Relaxed structures: WO3

Biaxial strain was applied to WO3 in the (001) plane. Positive strain is tensile. The atoms and the rest of the lattice relaxed, so that the only stress is the imposed one.

WO3 (P4/nmm), -1.6% biaxial strain in the (001) plane, relaxed in LDA (Quantum ESPRESSO):
{"group": "P4/nmm", "origin": 2, "cell": {"a": 5.22, "c": 3.929}, "sites": [["O", "2c", 0.25, 0.25, 0.5225], ["O", "4d", 0, 0, 0], ["W", "2c", 0.25, 0.25, 0.0758]]}

WO3 (P4/nmm), -1.6% biaxial strain in the (001) plane, relaxed in r2SCAN (VASP):
{"group": "P4/nmm", "origin": 2, "cell": {"a": 5.226, "c": 4.031}, "sites": [["O", "2c", 0.25, 0.25, 0.5129], ["O", "4d", 0, 0, 0], ["W", "2c", 0.25, 0.25, 0.0826]]}

WO3 (P4/nmm), -1.6% biaxial strain in the (001) plane, relaxed in WC (SIESTA):
{"group": "P4/nmm", "origin": 2, "cell": {"a": 5.256, "c": 3.981}, "sites": [["O", "2c", 0.25, 0.25, 0.5182], ["O", "4d", 0, 0, 0], ["W", "2c", 0.25, 0.25, 0.076]]}

WO3 (P4/nmm), -0.8% biaxial strain in the (001) plane, relaxed in LDA (Quantum ESPRESSO):
{"group": "P4/nmm", "origin": 2, "cell": {"a": 5.263, "c": 3.901}, "sites": [["O", "2c", 0.25, 0.25, 0.5191], ["O", "4d", 0, 0, 0], ["W", "2c", 0.25, 0.25, 0.0676]]}

WO3 (P4/nmm), -0.8% biaxial strain in the (001) plane, relaxed in r2SCAN (VASP):
{"group": "P4/nmm", "origin": 2, "cell": {"a": 5.268, "c": 3.991}, "sites": [["O", "2c", 0.25, 0.25, 0.5111], ["O", "4d", 0, 0, 0], ["W", "2c", 0.25, 0.25, 0.0753]]}

WO3 (P4/nmm), -0.8% biaxial strain in the (001) plane, relaxed in WC (SIESTA):
{"group": "P4/nmm", "origin": 2, "cell": {"a": 5.299, "c": 3.95}, "sites": [["O", "2c", 0.25, 0.25, 0.5157], ["O", "4d", 0, 0, 0], ["W", "2c", 0.25, 0.25, 0.0683]]}

WO3 (P4/nmm), +0.8% biaxial strain in the (001) plane, relaxed in LDA (Quantum ESPRESSO):
{"group": "P4/nmm", "origin": 2, "cell": {"a": 5.348, "c": 3.854}, "sites": [["O", "2c", 0.25, 0.25, 0.5125], ["O", "4d", 0, 0, 0], ["W", "2c", 0.25, 0.25, 0.0516]]}

WO3 (P4/nmm), +0.8% biaxial strain in the (001) plane, relaxed in r2SCAN (VASP):
{"group": "P4/nmm", "origin": 2, "cell": {"a": 5.353, "c": 3.931}, "sites": [["O", "2c", 0.25, 0.25, 0.5066], ["O", "4d", 0, 0, 0], ["W", "2c", 0.25, 0.25, 0.0618]]}

WO3 (P4/nmm), +0.8% biaxial strain in the (001) plane, relaxed in WC (SIESTA):
{"group": "P4/nmm", "origin": 2, "cell": {"a": 5.384, "c": 3.892}, "sites": [["O", "2c", 0.25, 0.25, 0.5104], ["O", "4d", 0, 0, 0], ["W", "2c", 0.25, 0.25, 0.0523]]}

WO3 (P4/nmm), +1.6% biaxial strain in the (001) plane, relaxed in LDA (Quantum ESPRESSO):
{"group": "P4/nmm", "origin": 2, "cell": {"a": 5.39, "c": 3.834}, "sites": [["O", "2c", 0.25, 0.25, 0.5096], ["O", "4d", 0, 0, 0], ["W", "2c", 0.25, 0.25, 0.0438]]}

WO3 (P4/nmm), +1.6% biaxial strain in the (001) plane, relaxed in WC (GPAW):
{"group": "P4/nmm", "origin": 2, "cell": {"a": 5.402, "c": 3.894}, "sites": [["O", "2c", 0.25, 0.25, 0.5048], ["O", "4d", 0, 0, 0], ["W", "2c", 0.25, 0.25, 0.0528]]}

WO3 (P4/nmm), +1.6% biaxial strain in the (001) plane, relaxed in r2SCAN (VASP):
{"group": "P4/nmm", "origin": 2, "cell": {"a": 5.396, "c": 3.907}, "sites": [["O", "2c", 0.25, 0.25, 0.5048], ["O", "4d", 0, 0, 0], ["W", "2c", 0.25, 0.25, 0.0564]]}

WO3 (P4/nmm), +1.6% biaxial strain in the (001) plane, other dimensions held, relaxed in LDA (Quantum ESPRESSO):
{"group": "P4/nmm", "origin": 2, "cell": {"a": 5.39, "c": 3.876}, "sites": [["O", "2c", 0.25, 0.25, 0.5081], ["O", "4d", 0, 0, 0], ["W", "2c", 0.25, 0.25, 0.0491]]}

WO3 (P4/nmm), +1.6% biaxial strain in the (001) plane, other dimensions held, relaxed in r2SCAN (VASP):
{"group": "P4/nmm", "origin": 2, "cell": {"a": 5.396, "c": 3.958}, "sites": [["O", "2c", 0.25, 0.25, 0.5015], ["O", "4d", 0, 0, 0], ["W", "2c", 0.25, 0.25, 0.0601]]}

WO3 (P4/nmm), +1.6% biaxial strain in the (001) plane, other dimensions held, relaxed in WC (SIESTA):
{"group": "P4/nmm", "origin": 2, "cell": {"a": 5.427, "c": 3.92}, "sites": [["O", "2c", 0.25, 0.25, 0.506], ["O", "4d", 0, 0, 0], ["W", "2c", 0.25, 0.25, 0.0508]]}
